Relaxed structures: PtS2O8

One point defect at a time was put into PtS2O8: O vacancy (site 3 of 3); Cu interstitial. The perfect cell has 33 atoms. Its lattice was held, and the atoms relaxed.

PtS2O8 (C2/m), relaxed in r2SCAN+D3(BJ):
{"group": "C2/m", "cell": {"a": 9.697, "b": 6.638, "c": 4.549, "beta": 100.64}, "sites": [["O", "4i", 0.1579, 0.5, 0.2394], ["O", "4i", 0.1727, 0, 0.3185], ["O", "8j", 0.1143, 0.1739, 0.7648], ["Pt", "2a", 0, 0, 0], ["S", "4i", 0.1954, 0, 0.6553]]}

PtS2O8 (C2/m), relaxed in r2SCAN+rVV10:
{"group": "C2/m", "cell": {"a": 9.611, "b": 6.561, "c": 4.547, "beta": 100.88}, "sites": [["O", "4i", 0.1547, 0.5, 0.2363], ["O", "4i", 0.1745, 0, 0.3193], ["O", "8j", 0.115, 0.176, 0.765], ["Pt", "2a", 0, 0, 0], ["S", "4i", 0.1971, 0, 0.6566]]}

A neutral O vacancy (site 3 of 3) in PtS2O8 (C2/m), 33-atom cell, relaxed in r2SCAN+D3(BJ):
32
Lattice="0 -6.6383 0 4.033 3.3191 4.4485 -10.5124 0 4.5293" pbc="T T T"
O -1.114 -5.526 0.97
O -1.359 -1.19 1.116
S -2.093 0.053 1.519
S 1.402 -0.034 2.897
O 2.649 -3.415 3.017
S -3.491 -3.293 2.974
O -2.16 0.164 3.031
O -7.059 -3.377 3.052
O -4.383 -2.135 3.442
O 0.5 -1.159 3.411
O 2.738 -0.041 3.369
O 0.554 1.145 3.386
O -4.364 -4.439 3.508
O -2.162 -3.271 3.458
O -7.283 0.202 3.647
Pt -5.697 -3.286 4.505
Pt -0.773 0.025 4.456
O -6.962 -4.486 5.526
O 0.604 -3.137 5.512
O -7.054 -2.177 5.545
O -2.09 -1.143 5.475
O -4.299 0.02 5.533
O -2.086 1.168 5.542
O -9.215 -3.419 5.603
O -9.041 -0.093 5.923
O 0.607 -0.028 5.922
S -7.872 -3.373 6.047
S -2.961 -0.002 5.992
O -4.46 -3.058 6.068
S -4.538 -3.381 7.55
O -5.155 1.891 7.801
Pt -6.384 3.169 8.902

A neutral O vacancy (site 3 of 3) in PtS2O8 (C2/m), 33-atom cell, relaxed in rVV10:
32
Lattice="0 -6.7405 0 3.9461 3.3703 4.4661 -10.46 0 4.705" pbc="T T T"
O -1.144 -5.599 1.002
O -1.38 -1.203 1.137
S -2.143 0.057 1.541
O -3.344 -3.415 1.55
O 2.536 -3.448 3.014
S 1.413 -0.025 2.953
S -3.435 -3.36 3.076
O -2.237 0.163 3.079
O 2.763 -0.035 3.442
O 0.54 1.17 3.444
O -4.345 -2.177 3.537
O 0.489 -1.175 3.455
O -4.335 -4.523 3.609
O -2.091 -3.342 3.578
O -7.141 0.18 3.801
Pt -0.816 0.021 4.529
Pt -5.691 -3.342 4.627
O 0.452 -3.192 5.532
O -2.157 -1.174 5.563
O -4.409 0.002 5.605
O -2.162 1.176 5.643
O -6.998 -4.552 5.668
O -9.276 -3.442 5.739
O -7.066 -2.201 5.689
O -8.949 -0.074 6.127
S -3.056 -0.018 6.084
S -7.916 -3.409 6.193
O -4.408 -3.097 6.201
O -3.146 -0.083 7.617
S -4.512 -3.42 7.716
O -5.17 1.941 7.963
Pt -6.414 3.236 9.102

A neutral O vacancy (site 3 of 3) in PtS2O8 (C2/m), 33-atom cell, relaxed in r2SCAN+rVV10:
32
Lattice="0 -6.5609 0 3.9845 3.2805 4.4313 -10.4314 0 4.5528" pbc="T T T"
O -1.12 -5.444 0.975
O -1.349 -1.187 1.114
O -3.384 -3.311 1.481
S -2.095 0.051 1.517
S 1.394 -0.026 2.898
O 2.601 -3.366 3.003
S -3.452 -3.258 2.982
O -2.171 0.157 3.03
O -7.021 -3.343 3.067
O -4.343 -2.099 3.449
O 0.492 -1.156 3.405
O 2.729 -0.031 3.373
O 0.54 1.15 3.385
O -4.327 -4.404 3.514
O -2.122 -3.238 3.467
O -7.19 0.186 3.669
Pt -5.655 -3.249 4.516
Pt -0.783 0.024 4.453
O -6.92 -4.444 5.542
O 0.553 -3.111 5.488
O -2.096 -1.146 5.473
O -4.309 0.018 5.529
O -2.094 1.166 5.542
O -9.172 -3.372 5.605
O -7.006 -2.135 5.557
O -8.961 -0.082 5.946
S -2.969 -0.005 5.99
S -7.83 -3.328 6.056
O -4.412 -3.025 6.072
S -4.5 -3.341 7.557
O -5.132 1.86 7.81
Pt -6.351 3.14 8.91

A neutral Cu interstitial in PtS2O8 (C2/m), 33-atom cell, spin-polarized, relaxed in r2SCAN+D3(BJ):
{"group": "C2", "cell": {"a": 12.009, "b": 6.638, "c": 11.447, "beta": 108.89}, "sites": [["Cu", "2a", 0, 0.2356, 0], ["O", "4c", 0.0035, 0.521, 0.6771], ["O", "4c", 0.0277, 0.0338, 0.679], ["O", "4c", 0.0496, 0.8429, 0.1812], ["O", "4c", 0.0542, 0.2093, 0.1777], ["O", "4c", 0.1237, 0.3438, 0.506], ["O", "4c", 0.1247, 0.6903, 0.5158], ["O", "4c", 0.1313, 0.4405, 0.9701], ["O", "4c", 0.1663, 0.8972, 0.9952], ["O", "4c", 0.1758, 0.0159, 0.3565], ["O", "4c", 0.1986, 0.2915, 0.8033], ["O", "4c", 0.2014, 0.5324, 0.3594], ["O", "4c", 0.2182, 0.6343, 0.8377], ["Pt", "2a", 0, 0.8657, 0], ["Pt", "4c", 0.1661, 0.5006, 0.6637], ["S", "4c", 0.0559, 0.0314, 0.2574], ["S", "4c", 0.1157, 0.5242, 0.4196], ["S", "4c", 0.2185, 0.4401, 0.908]]}

A neutral Cu interstitial in PtS2O8 (C2/m), 33-atom cell, spin-polarized, relaxed in rVV10:
{"group": "C2", "cell": {"a": 11.919, "b": 6.741, "c": 11.469, "beta": 107.24}, "sites": [["Cu", "2a", 0, 0.2343, 0], ["O", "4c", 0.0009, 0.5227, 0.6796], ["O", "4c", 0.0367, 0.0273, 0.677], ["O", "4c", 0.0485, 0.8399, 0.1822], ["O", "4c", 0.0507, 0.2073, 0.1799], ["O", "4c", 0.1247, 0.3429, 0.5037], ["O", "4c", 0.1254, 0.4517, 0.9724], ["O", "4c", 0.1277, 0.6903, 0.5136], ["O", "4c", 0.1697, 0.8993, 0.9923], ["O", "4c", 0.1704, 0.0133, 0.3595], ["O", "4c", 0.1975, 0.2929, 0.8056], ["O", "4c", 0.2072, 0.5295, 0.3543], ["O", "4c", 0.2192, 0.637, 0.8375], ["Pt", "2a", 0, 0.8638, 0], ["Pt", "4c", 0.1672, 0.5009, 0.6629], ["S", "4c", 0.0506, 0.0282, 0.259], ["S", "4c", 0.119, 0.5232, 0.4164], ["S", "4c", 0.216, 0.4444, 0.9095]]}

A neutral Cu interstitial in PtS2O8 (C2/m), 33-atom cell, spin-polarized, relaxed in r2SCAN+rVV10:
{"group": "C2", "cell": {"a": 11.919, "b": 6.561, "c": 11.382, "beta": 108.38}, "sites": [["Cu", "2a", 0, 0.2377, 0], ["O", "4c", 0.0029, 0.5209, 0.6778], ["O", "4c", 0.0302, 0.0304, 0.6779], ["O", "4c", 0.0502, 0.8398, 0.1816], ["O", "4c", 0.0532, 0.2104, 0.1785], ["O", "4c", 0.1237, 0.341, 0.5056], ["O", "4c", 0.1254, 0.6917, 0.5153], ["O", "4c", 0.1294, 0.4455, 0.9712], ["O", "4c", 0.1671, 0.8998, 0.9941], ["O", "4c", 0.1748, 0.0149, 0.3577], ["O", "4c", 0.1983, 0.2902, 0.8047], ["O", "4c", 0.2034, 0.5307, 0.3581], ["O", "4c", 0.2182, 0.6378, 0.837], ["Pt", "2a", 0, 0.864, 0], ["Pt", "4c", 0.1663, 0.5003, 0.6635], ["S", "4c", 0.0547, 0.0299, 0.2582], ["S", "4c", 0.1166, 0.5232, 0.4188], ["S", "4c", 0.2178, 0.4425, 0.9087]]}
